Relaxed structures: SnP

In SnP, one Sn atom in 16 was replaced by Zn, Cd or Bi. All runs used one cell of 32 atoms, in which the atoms and the lattice relaxed.

Zn substituting for Sn in SnP (Fm-3m), 1 in 16, relaxed in PBEsol (VASP):
{"group": "Im-3m", "cell": {"a": 10.965}, "sites": [["P", "8c", 0.25, 0.25, 0.25], ["P", "12d", 0, 0.25, 0.5], ["P", "12e", 0, 0, 0.243], ["Sn", "6b", 0, 0, 0.5], ["Sn", "24h", 0, 0.2489, 0.2489], ["Zn", "2a", 0, 0, 0]]}

Cd substituting for Sn in SnP (Fm-3m), 1 in 16, relaxed in PBEsol (VASP):
{"group": "Im-3m", "cell": {"a": 11.005}, "sites": [["Cd", "2a", 0, 0, 0], ["P", "8c", 0.25, 0.25, 0.25], ["P", "12d", 0, 0.25, 0.5], ["P", "12e", 0, 0, 0.2505], ["Sn", "6b", 0, 0, 0.5], ["Sn", "24h", 0, 0.2496, 0.2496]]}

Bi substituting for Sn in SnP (Fm-3m), 1 in 16, relaxed in PBEsol (VASP):
{"group": "Im-3m", "cell": {"a": 11.064}, "sites": [["Bi", "2a", 0, 0, 0], ["P", "8c", 0.25, 0.25, 0.25], ["P", "12d", 0, 0.25, 0.5], ["P", "12e", 0, 0, 0.2552], ["Sn", "6b", 0, 0, 0.5], ["Sn", "24h", 0, 0.2505, 0.2505]]}
